Magnetic moments of Ba2V2AgO6 (I4/mmm)

The starting structure is that of Tl2Ba2CuO6 (I4/mmm), with Tl replaced by V, and Cu replaced by Ag.

VASP relaxed the atoms and the lattice in PBE+U, with PBE PAW potentials (O, V_pv, Ag, Ba_sv_GW), a 520 eV cutoff, Gaussian smearing of 0.05 eV, U = 3.25 eV on V d and 6×6×6 k-points along the computed cell's own vectors. r2SCAN was run once at that geometry, with no U, from the same starting spins. The spins are collinear and spin–orbit coupling is left out, so no moment has an orbital part. An atom's moment is the part within a sphere round it, so the atoms' moments needn't add up to the cell's. In a test, such moments on V to Ni lay typically 0.2 to 0.4 μB from measured ordered moments. In a test, a search of spin orders like the one below ended with antiparallel spins for three in four known antiferromagnets, and with parallel ones for seven in eight ferromagnets.

Computing times, on virtual CPUs of a shared Intel Xeon server
Method | k-points | Work | Runs | Total CPU time
PBE+U (VASP) | 6×6×6 | 1 cell of 11 atoms, relaxed | 9 | 10 h
r2SCAN (VASP) | 6×6×6 | 1 cell of 11 atoms, fixed geometry | 1 | 31 min
A total includes any relaxation, mostly from another method's geometry, and further runs for band edges, spin states, other properties or references, whose cells and meshes can differ.

A machine-learned potential finds that the relaxed structure, once disturbed, distorts and gains about 254 meV per atom or more. In a metal, r2SCAN tends to overstate moments. The PBE+U formation energy is against the pure elements, each relaxed by the same method but with no U on V. It includes the fitted corrections of Wang et al. (2021) that the Materials Project uses: −0.687 eV for each O and −1.700 eV for each V. In a test on known compounds, such values lay typically 0.05 eV per atom from measured enthalpies, and over 0.18 in one case of ten. It doesn't show whether the crystal is stable against other compounds.

The crystal is tetragonal (I4/mmm). Its 11-atom cell in fractional coordinates:
a, b, c = 4.037, 4.037, 11.561 Å; α, β, γ = 100.06°, 79.94°, 90°
O 0.791 0.209 0.418
O 0.209 0.791 0.582
O 0.3714 0.6286 0.2573
O 0.6286 0.3714 0.7427
O 0.5 0 0
O 0 0.5 0
V 0.7086 0.2914 0.5828
V 0.2914 0.7086 0.4172
Ag 0.5 0.5 0
Ba 0.9128 0.0872 0.1743
Ba 0.0872 0.9128 0.8257

Spin moments in μB, in the same order of atoms:
PBE+U: −0.06 0.06 0.10 −0.10 0.00 0.00 2.02 −2.02 0.00 0.00 0.00
r2SCAN: −0.08 0.08 0.12 −0.12 0.00 0.00 1.96 −1.96 0.00 0.00 0.00

Net spin moment of the 11-atom cell: PBE+U gives 0.00 μB, r2SCAN gives 0.00 μB
Formation energy: PBE+U gives −2.001 eV/atom
Volume: PBE+U gives 16.60 Å³ per atom

In PBE+U the state given has antiparallel spins that cancel, and no gap or one of under 0.1 eV. Its spins started with sizes of 3 μB on V. The crystal was first relaxed from a start with parallel spins, and two other patterns of signs were then tried at that geometry. The lower lay 6 meV per atom of V below the first state, so it was relaxed in its turn and is the one given. The first had parallel spins, with a net moment of 4.12 μB for this cell. So small a difference leaves the true order open. The relaxation kept the symmetry of the atoms and their starting spins. Any distortions of under 0.02 Å were then averaged out.